Relaxed structures: HfRh2Ga

One point defect at a time was put into HfRh2Ga: Hf-on-Rh antisite; Hf vacancy; N interstitial. The perfect cell has 32 atoms. Its lattice was held, and the atoms relaxed.

A neutral Hf-on-Rh antisite in HfRh2Ga (P4/mmm), 32-atom cell, relaxed in r2SCAN:
{"group": "Immm", "cell": {"a": 8.367, "b": 8.367, "c": 14.016}, "sites": [["Ga", "8m", 0.2457, 0.5, 0.3758], ["Ga", "8m", 0.2483, 0, 0.3697], ["Hf", "2d", 0, 0.5, 0], ["Hf", "8l", 0, 0.2418, 0.129], ["Hf", "8l", 0, 0.2519, 0.3768], ["Rh", "2a", 0, 0, 0], ["Rh", "2b", 0, 0.5, 0.5], ["Rh", "2c", 0, 0, 0.5], ["Rh", "4i", 0, 0, 0.2535], ["Rh", "4j", 0, 0.5, 0.248], ["Rh", "8k", 0.25, 0.25, 0.25], ["Rh", "8n", 0.2479, 0.2454, 0]]}

A neutral Hf-on-Rh antisite in HfRh2Ga (P4/mmm), 32-atom cell, relaxed in PBEsol:
{"group": "Immm", "cell": {"a": 8.319, "b": 8.319, "c": 13.98}, "sites": [["Ga", "8m", 0.2458, 0.5, 0.3754], ["Ga", "8m", 0.2478, 0, 0.3703], ["Hf", "2d", 0, 0.5, 0], ["Hf", "8l", 0, 0.2421, 0.1286], ["Hf", "8l", 0, 0.2522, 0.3766], ["Rh", "2a", 0, 0, 0], ["Rh", "2b", 0, 0.5, 0.5], ["Rh", "2c", 0, 0, 0.5], ["Rh", "4i", 0, 0, 0.2533], ["Rh", "4j", 0, 0.5, 0.2477], ["Rh", "8k", 0.25, 0.25, 0.25], ["Rh", "8n", 0.2478, 0.2453, 0]]}

A neutral Hf vacancy in HfRh2Ga (P4/mmm), 32-atom cell, relaxed in r2SCAN:
{"group": "I4/mmm", "cell": {"a": 8.367, "c": 14.016}, "sites": [["Ga", "8f", 0.25, 0.25, 0.25], ["Ga", "8h", 0.2379, 0.2379, 0], ["Hf", "2b", 0, 0, 0.5], ["Hf", "4c", 0, 0.5, 0], ["Hf", "4d", 0, 0.5, 0.25], ["Hf", "4e", 0, 0, 0.2472], ["Rh", "16n", 0, 0.2477, 0.376], ["Rh", "16n", 0, 0.2512, 0.1246]]}

A neutral Hf vacancy in HfRh2Ga (P4/mmm), 32-atom cell, relaxed in PBEsol:
{"group": "I4/mmm", "cell": {"a": 8.319, "c": 13.98}, "sites": [["Ga", "8f", 0.25, 0.25, 0.25], ["Ga", "8h", 0.2378, 0.2378, 0], ["Hf", "2b", 0, 0, 0.5], ["Hf", "4c", 0, 0.5, 0], ["Hf", "4d", 0, 0.5, 0.25], ["Hf", "4e", 0, 0, 0.2474], ["Rh", "16n", 0, 0.2478, 0.3761], ["Rh", "16n", 0, 0.2509, 0.1246]]}

A neutral N interstitial in HfRh2Ga (P4/mmm), 32-atom cell, relaxed in r2SCAN:
{"group": "Immm", "cell": {"a": 8.367, "b": 8.367, "c": 14.016}, "sites": [["Ga", "4g", 0, 0.2483, 0], ["Ga", "4h", 0, 0.2378, 0.5], ["Ga", "8l", 0, 0.2492, 0.2455], ["Hf", "4e", 0.2448, 0.5, 0.5], ["Hf", "4f", 0.2434, 0.5, 0], ["Hf", "8m", 0.2428, 0, 0.2526], ["N", "2b", 0, 0.5, 0.5], ["Rh", "4i", 0, 0, 0.1232], ["Rh", "4i", 0, 0, 0.3768], ["Rh", "4j", 0, 0.5, 0.1278], ["Rh", "4j", 0, 0.5, 0.349], ["Rh", "16o", 0.249, 0.2505, 0.3753]]}

A neutral N interstitial in HfRh2Ga (P4/mmm), 32-atom cell, relaxed in PBEsol:
{"group": "Immm", "cell": {"a": 8.319, "b": 8.319, "c": 13.98}, "sites": [["Ga", "4g", 0, 0.2487, 0], ["Ga", "4h", 0, 0.238, 0.5], ["Ga", "8l", 0, 0.2488, 0.246], ["Hf", "4e", 0.2459, 0.5, 0.5], ["Hf", "4f", 0.2436, 0.5, 0], ["Hf", "8m", 0.2431, 0, 0.2525], ["N", "2b", 0, 0.5, 0.5], ["Rh", "4i", 0, 0, 0.1236], ["Rh", "4i", 0, 0, 0.3767], ["Rh", "4j", 0, 0.5, 0.1278], ["Rh", "4j", 0, 0.5, 0.3503], ["Rh", "16o", 0.2491, 0.2505, 0.3753]]}
